Trigonal Na2GeTeO6 from first principles

Na2GeTeO6 was built from Na2TiTeO6 (R-3) by replacing Ti by Ge.

Our DFT code relaxed the cell in HSE06, with our DFT code's soft PAW datasets, plane waves to 420 eV, Gaussian smearing of 0.02 eV. A copy was also relaxed with r2SCAN (our DFT code) and the hybrid CAM-B3LYP+SOC (our DFT code).

Computing times, on virtual CPUs of a shared AMD EPYC server
Method | k-points | One run
HSE06 (our DFT code) | 6×6×6 | 1.7 min on 2 CPUs
r2SCAN (our DFT code) | 6×6×6 | 32 s on 1 CPU
TPSS (VASP) | 6×6×6 | not given
TASK (VASP) | 6×6×6 | not given
CAM-B3LYP+SOC (our DFT code) | 3×3×3 | 2.8 min on 2 CPUs
RPA@r2SCAN (VASP) | n/a | not given
One run is the wall time to compute the 10-atom cell from scratch, at fixed geometry with those k-points, plus any analysis of its bands, orbitals and charges, which differs between methods. Semilocal runs correct the energies, forces and stresses of CAM-B3LYP+SOC (our DFT code) for a coarse k-mesh, and a single run's time leaves them out. The RPA's time for a cell covers about twenty starts of its program, on the primitive cell and several k-meshes, which count as one run.

CAM-B3LYP is a long-range-corrected hybrid that was made for molecules, and leaves out a solid's screening. CAM-B3LYP typically makes a semiconductor's gap 2.5 eV too wide.

The crystal is trigonal (R-3). Its primitive cell in fractional coordinates:
a, b, c = 5.269, 5.269, 5.269 Å; α, β, γ = 60.14°, 60.14°, 60.14°
O 0.1781 0.3197 0.7506
O 0.8219 0.6803 0.2494
O 0.3197 0.7506 0.1781
O 0.6803 0.2494 0.8219
O 0.7506 0.1781 0.3197
O 0.2494 0.8219 0.6803
Na 0.7504 0.7504 0.7504
Na 0.2496 0.2496 0.2496
Ge 0 0 0
Te 0.5 0.5 0.5

Na has 3 O at 2.27 Å; Ge has 6 O at 1.89 Å; Te has 6 O at 1.91 Å.

Property | HSE06 | r2SCAN | CAM-B3LYP+SOC
Band gap (eV) | 2.57 | 1.65 | 5.66
Formation energy (eV/atom) | −1.411 | −1.563 | n/a
Volume per atom (Å³) | 10.38 | 10.43 | 10.30
Bulk modulus (GPa) | n/a | n/a | 187
Harmonic-mean electron mass (m_e) | n/a | 0.581 | n/a
Harmonic-mean hole mass (m_e) | n/a | 2.25 | n/a

In HSE06 the gap is direct.

The measured lattice constant a is 5.10118 Å (Woodward et al., 1999), while HSE06 gives 5.280 Å. The measured lattice constant c is 15.959 Å (Woodward et al., 1999), while HSE06 gives 12.893 Å.

At 0 K, HSE06 finds no imaginary vibration at the zone centre, though the machine-learned potential MACE-MPA-0 finds it unstable against strain. The RPA's numerical error is about 5 meV per atom in a crystal with a clear gap and 15 in one without, or at times three times that, so it doesn't resolve smaller differences. In RPA@r2SCAN (VASP), at the HSE06 geometry, this crystal's formation energy from the elements is −1.610 eV/atom.